Relaxed structures: InMnF3

In InMnF3, one Mn atom in 6 was replaced by Ag or Bi. All runs used one cell of 30 atoms, in which the atoms and the lattice relaxed.

InMnF3 (P-1), spin-polarized, not the ground state, relaxed in r2SCAN:
{"group": "P-1", "cell": {"a": 4.151, "b": 5.745, "c": 7.896, "alpha": 99.85, "beta": 90.0, "gamma": 111.17}, "sites": [["F", "2i", 0.0691, 0.1381, 0.6611], ["F", "2i", 0.1811, 0.3622, 0.1826], ["F", "2i", 0.3349, 0.6699, 0.536], ["In", "2i", 0.3841, 0.7682, 0.1395], ["Mn", "2i", 0.1325, 0.265, 0.4183]]}

InMnF3 (started in P-1), spin-polarized, not the ground state, relaxed in PBEsol (doubtful: it relaxed to a cell whose proportions differ from the given one's by over 8%):
{"group": "C2/m", "cell": {"a": 10.936, "b": 4.143, "c": 7.387, "beta": 99.65}, "sites": [["F", "4i", 0.0639, 0, 0.6682], ["F", "4i", 0.1695, 0.5, 0.4618], ["F", "4i", 0.1747, 0, 0.1591], ["In", "4i", 0.1159, 0.5, 0.8799], ["Mn", "4i", 0.1326, 0, 0.4155]]}

InMnF3 (started in P-1), spin-polarized, not the ground state, relaxed in r2SCAN+rVV10:
{"group": "C2/m", "cell": {"a": 10.698, "b": 4.162, "c": 7.486, "beta": 101.6}, "sites": [["F", "4i", 0.0716, 0, 0.6671], ["F", "4i", 0.1656, 0.5, 0.4586], ["F", "4i", 0.1764, 0, 0.1618], ["In", "4i", 0.1142, 0.5, 0.8738], ["Mn", "4i", 0.1315, 0, 0.4126]]}

Bi substituting for Mn in InMnF3 (P-1), 1 in 6, spin-polarized, not the ground state, relaxed in r2SCAN:
30
Lattice="5.4749 5.8089 0.3205 5.7606 -6.0586 0.5812 0.6152 -3.8337 -7.9106" pbc="T T T"
F 2.132 -3.949 -7.692
In 4.488 -3.46 -7.475
In 7.715 -4.253 -7.277
In 4.871 -7.194 -6.335
In 4.996 -0.566 -6.256
F 8.419 -5.868 -5.679
F 8.4 -2.637 -5.615
Bi 7.129 1.506 -5.046
F 11.01 -3.275 -4.576
F 5.649 -2.099 -4.63
F 5.657 -6.198 -4.359
F 4.043 -0.005 -3.978
F 8.369 -0.158 -3.945
Mn 7.617 -6.186 -3.763
Mn 7.568 -2.139 -3.787
F 2.391 -1.969 -3.513
Mn 4.25 1.992 -3.272
F 7.841 -4.169 -3.201
F 6.202 1.458 -3.024
Mn 4.463 -1.898 -2.887
F 4.621 -3.914 -2.467
F 9.375 -2.126 -2.531
Mn 9.852 -0.114 -2.27
F 6.417 -1.733 -2.134
F 6.441 -6.164 -1.857
F 3.512 1.499 -1.433
F 3.575 -1.273 -1.121
In 6.809 3.736 -0.944
In 6.741 -3.972 -0.721
F 9.058 -0.206 -0.352

Bi substituting for Mn in InMnF3 (P-1), 1 in 6, spin-polarized, not the ground state, relaxed in PBEsol:
30
Lattice="5.4981 5.7684 0.3802 5.743 -5.9731 0.6238 0.5237 -3.803 -7.8472" pbc="T T T"
F 1.93 -3.87 -7.61
In 4.37 -3.49 -7.299
In 7.611 -4.223 -7.146
In 4.805 -7.058 -6.275
In 5 -0.582 -6.167
F 8.393 -5.881 -5.574
F 8.28 -2.467 -5.558
Bi 7.076 1.528 -4.928
F 10.903 -3.239 -4.454
F 5.583 -2.175 -4.545
F 5.648 -6.082 -4.294
F 4.032 0.003 -3.879
F 8.391 -0.076 -3.823
Mn 7.59 -6.109 -3.679
Mn 7.512 -2.04 -3.715
F 2.396 -1.977 -3.501
Mn 4.201 1.986 -3.172
F 7.816 -4.086 -3.14
F 6.154 1.557 -2.87
Mn 4.433 -1.88 -2.818
F 4.573 -3.864 -2.363
F 9.31 -2.054 -2.426
Mn 9.855 -0.079 -2.171
F 6.366 -1.604 -2.09
F 6.396 -6.115 -1.809
F 3.491 1.532 -1.321
F 3.565 -1.315 -1.057
In 6.794 3.642 -0.871
In 6.729 -3.936 -0.636
F 9.033 -0.166 -0.302
